Relaxed structures: Ag2Al

One point defect at a time was put into Ag2Al: Al vacancy (site 1 of 2); Al vacancy (site 2 of 2); Ag-on-Al antisite (site 2 of 2). The perfect cell has 27 atoms. Its lattice was held, and the atoms relaxed.

A neutral Al vacancy (site 1 of 2) in Ag2Al (P-62m), 27-atom cell, relaxed in r2SCAN:
{"group": "P-62m", "cell": {"a": 7.726, "c": 8.589}, "sites": [["Ag", "3f", 0, 0.6268, 0], ["Ag", "3g", 0, 0.3054, 0.5], ["Ag", "6i", 0, 0.291, 0.1642], ["Ag", "6i", 0, 0.6367, 0.3327], ["Al", "2d", "1/3", "2/3", 0.5], ["Al", "2e", 0, 0, 0.3346], ["Al", "4h", "1/3", "2/3", 0.1669]]}

A neutral Al vacancy (site 1 of 2) in Ag2Al (P-62m), 27-atom cell, relaxed in PBEsol:
{"group": "P-62m", "cell": {"a": 7.652, "c": 8.56}, "sites": [["Ag", "3f", 0, 0.6308, 0], ["Ag", "3g", 0, 0.3042, 0.5], ["Ag", "6i", 0, 0.2941, 0.164], ["Ag", "6i", 0, 0.6375, 0.3329], ["Al", "2d", "1/3", "2/3", 0.5], ["Al", "2e", 0, 0, 0.3299], ["Al", "4h", "1/3", "2/3", 0.1667]]}

A neutral Al vacancy (site 2 of 2) in Ag2Al (P-62m), 27-atom cell, relaxed in r2SCAN:
{"group": "P-6", "cell": {"a": 7.726, "c": 8.589}, "sites": [["Ag", "3j", 0.3134, 0.0146, 0], ["Ag", "3k", 0.0014, 0.6367, 0.5], ["Ag", "6l", 0.0069, 0.639, 0.1665], ["Ag", "6l", 0.3058, 0.0057, 0.333], ["Al", "1b", 0, 0, 0.5], ["Al", "1c", "1/3", "2/3", 0], ["Al", "2g", 0, 0, 0.1647], ["Al", "2h", "1/3", "2/3", 0.3357], ["Al", "2i", "2/3", "1/3", 0.3187]]}

A neutral Al vacancy (site 2 of 2) in Ag2Al (P-62m), 27-atom cell, relaxed in PBEsol:
{"group": "P-6", "cell": {"a": 7.652, "c": 8.56}, "sites": [["Ag", "3j", 0.3208, 0.0207, 0], ["Ag", "3k", 0.3656, 0.3637, 0.5], ["Ag", "6l", 0.0121, 0.6448, 0.1665], ["Ag", "6l", 0.307, 0.0065, 0.3335], ["Al", "1b", 0, 0, 0.5], ["Al", "1c", "1/3", "2/3", 0], ["Al", "2g", 0, 0, 0.1638], ["Al", "2h", "1/3", "2/3", 0.3365], ["Al", "2i", "2/3", "1/3", 0.2981]]}

A neutral Ag-on-Al antisite (site 2 of 2) in Ag2Al (P-62m), 27-atom cell, relaxed in r2SCAN:
{"group": "P-6", "cell": {"a": 7.726, "c": 8.589}, "sites": [["Ag", "1e", "2/3", "1/3", 0], ["Ag", "3j", 0.0064, 0.2989, 0], ["Ag", "3k", 0.3659, 0.3652, 0.5], ["Ag", "6l", 0.0071, 0.6388, 0.1687], ["Ag", "6l", 0.3038, 0.0032, 0.3333], ["Al", "1b", 0, 0, 0.5], ["Al", "1c", "1/3", "2/3", 0], ["Al", "2g", 0, 0, 0.1679], ["Al", "2h", "1/3", "2/3", 0.3342], ["Al", "2i", "2/3", "1/3", 0.3247]]}

A neutral Ag-on-Al antisite (site 2 of 2) in Ag2Al (P-62m), 27-atom cell, relaxed in PBEsol:
{"group": "P-6", "cell": {"a": 7.652, "c": 8.56}, "sites": [["Ag", "1e", "2/3", "1/3", 0], ["Ag", "3j", 0.006, 0.2996, 0], ["Ag", "3k", 0.3663, 0.3643, 0.5], ["Ag", "6l", 0.0072, 0.6397, 0.1685], ["Ag", "6l", 0.3038, 0.0026, 0.3335], ["Al", "1b", 0, 0, 0.5], ["Al", "1c", "1/3", "2/3", 0], ["Al", "2g", 0, 0, 0.1676], ["Al", "2h", "1/3", "2/3", 0.3342], ["Al", "2i", "2/3", "1/3", 0.3214]]}
